Relaxed structures: Rh4Ni

In Rh4Ni, every Ni atom was replaced by Fe or Pt. Each began in the structure of Rh4Ni, and the atoms and the lattice relaxed within its symmetry.

Rh4Pt (R-3m), held on the lattice of Rh4Ni, relaxed in PBEsol (VASP):
{"group": "R-3m", "cell": {"a": 2.652, "c": 31.951}, "sites": [["Pt", "3a", 0, 0, 0], ["Rh", "6c", 0, 0, 0.1996], ["Rh", "6c", 0, 0, 0.4017]]}
